Relaxed structures: SnBiS

Hydrostatic pressure was applied to SnBiS. The atoms and the lattice relaxed at each pressure.

SnBiS (C2/m), unstable to distortion according to a learned potential, relaxed in vdW-DF-cx (SIESTA):
{"group": "C2/m", "cell": {"a": 14.903, "b": 3.543, "c": 7.369, "beta": 112.11}, "sites": [["Bi", "4i", 0.1535, 0, 0.768], ["S", "4i", 0.1322, 0.5, 0.1759], ["Sn", "4i", 0.0646, 0, 0.3286]]}

SnBiS (C2/m), at 1.5 GPa, relaxed in r2SCAN+rVV10 (VASP):
{"group": "C2/m", "cell": {"a": 15.152, "b": 3.487, "c": 7.253, "beta": 115.31}, "sites": [["Bi", "4i", 0.1398, 0, 0.7994], ["S", "4i", 0.1442, 0.5, 0.2237], ["Sn", "4i", 0.0751, 0, 0.355]]}

SnBiS (C2/m), at 1.5 GPa, relaxed in rev-vdW-DF2 (VASP):
{"group": "C2/m", "cell": {"a": 15.063, "b": 3.505, "c": 7.207, "beta": 114.94}, "sites": [["Bi", "4i", 0.143, 0, 0.8047], ["S", "4i", 0.146, 0.5, 0.2151], ["Sn", "4i", 0.0754, 0, 0.3526]]}

SnBiS (C2/m), at 1.5 GPa, relaxed in vdW-DF-cx (SIESTA):
{"group": "C2/m", "cell": {"a": 14.731, "b": 3.501, "c": 7.271, "beta": 112.48}, "sites": [["Bi", "4i", 0.1572, 0, 0.768], ["S", "4i", 0.1301, 0.5, 0.1662], ["Sn", "4i", 0.0628, 0, 0.3247]]}

SnBiS (C2/m), at 3 GPa, relaxed in r2SCAN+rVV10 (VASP):
{"group": "C2/m", "cell": {"a": 15.051, "b": 3.46, "c": 7.146, "beta": 116.14}, "sites": [["Bi", "4i", 0.1394, 0, 0.8085], ["S", "4i", 0.1479, 0.5, 0.228], ["Sn", "4i", 0.0773, 0, 0.3586]]}

SnBiS (C2/m), at 3 GPa, relaxed in rev-vdW-DF2 (VASP):
{"group": "C2/m", "cell": {"a": 15.001, "b": 3.478, "c": 7.106, "beta": 116.23}, "sites": [["Bi", "4i", 0.1417, 0, 0.8168], ["S", "4i", 0.1503, 0.5, 0.2226], ["Sn", "4i", 0.0786, 0, 0.3589]]}

SnBiS (C2/m), at 3 GPa, relaxed in vdW-DF-cx (SIESTA):
{"group": "C2/m", "cell": {"a": 15.092, "b": 3.488, "c": 7.08, "beta": 117.38}, "sites": [["Bi", "4i", 0.1362, 0, 0.834], ["S", "4i", 0.158, 0.5, 0.2377], ["Sn", "4i", 0.0853, 0, 0.3755]]}

SnBiS (C2/m), at 6 GPa, relaxed in r2SCAN+rVV10 (VASP):
{"group": "C2/m", "cell": {"a": 14.893, "b": 3.421, "c": 6.993, "beta": 117.79}, "sites": [["Bi", "4i", 0.139, 0, 0.8232], ["S", "4i", 0.1526, 0.5, 0.2337], ["Sn", "4i", 0.0811, 0, 0.3656]]}

SnBiS (C2/m), at 6 GPa, relaxed in rev-vdW-DF2 (VASP):
{"group": "C2/m", "cell": {"a": 14.831, "b": 3.424, "c": 6.974, "beta": 117.79}, "sites": [["Bi", "4i", 0.137, 0, 0.4331], ["S", "4i", 0.1582, 0.5, 0.0776], ["Sn", "4i", 0.0868, 0, 0.7938]]}
